Relaxed structures: Bi2Sb2SeTe2S3

The amount of Si in a sheet of Bi2Sb2SeTe2S3 was varied, by putting it in place of one Sb atom (3-fold site) in cells of 40 and 20 atoms. In each cell the atoms and the in-plane lattice relaxed.

Si substituting for Sb (3-fold site) in a sheet of Bi2Sb2SeTe2S3, 12.5% Si, relaxed in PBE:
40
Lattice="8.286 7.1589 0 -8.286 7.1589 0 0 0 20.0429" pbc="T T F"
Te -0.008 9.537 6.287
Te 4.151 9.537 6.287
Te -0.049 2.313 6.372
Te -4.094 9.472 6.372
S -6.214 5.877 6.847
S -2.02 5.919 6.883
S 2.071 5.872 6.865
S 6.163 5.919 6.883
Bi 0.003 4.752 8.24
Bi 4.14 4.752 8.24
Bi -6.214 8.254 8.227
Bi -2.026 8.301 8.192
Bi 6.169 8.301 8.192
Bi 2.071 8.367 8.151
Bi -4.181 4.722 8.27
Bi 0.038 11.881 8.27
S 2.071 10.7 9.967
S 2.071 3.39 10.119
S -2.07 3.503 10.147
Se -4.129 7.166 10.117
Se 8.272 7.166 10.117
S -2.073 10.662 10.147
Se 0.29 7.036 10.304
Se 3.853 7.036 10.304
Sb 0.087 2.424 11.749
Sb -4.23 9.583 11.749
Sb -0.107 9.554 11.873
Sb 4.25 9.554 11.873
Sb -6.214 6.034 12.026
Sb -1.996 6.074 12.019
Sb 6.139 6.074 12.019
Si 2.071 6.464 12.085
S -6.214 8.345 13.176
S 2.071 8.32 13.222
S -1.997 8.374 13.212
S 6.14 8.374 13.212
Te 0.296 4.986 13.508
Te 3.847 4.986 13.508
Te -4.085 4.809 13.756
Te -0.058 11.968 13.756

Si substituting for Sb (3-fold site) in a sheet of Bi2Sb2SeTe2S3, 25% Si, spin-polarized, relaxed in PBE:
20
Lattice="-4.0932 7.1238 0 -4.0932 -7.1238 0 0 0 20.0429" pbc="T T F"
Te -4.05 -4.788 6.326
Te -4.136 2.336 6.326
S -6.14 -1.286 6.838
S -2.047 -1.238 6.827
Bi -4.103 -2.425 8.232
Bi -2.047 1.138 8.175
Bi -4.083 4.698 8.232
Bi -6.14 1.103 8.272
S -6.14 3.387 10.101
S -2.047 3.514 10.08
Se -3.953 -0.045 10.218
Se -0.14 -0.045 10.218
Sb -4.033 -4.752 11.78
Sb -4.153 2.372 11.78
Sb -6.14 -1.111 11.987
Si -2.047 -0.824 12.22
S -2.047 1.124 13.232
S -6.14 1.206 13.191
Te -3.901 -2.181 13.615
Te -4.285 4.942 13.615
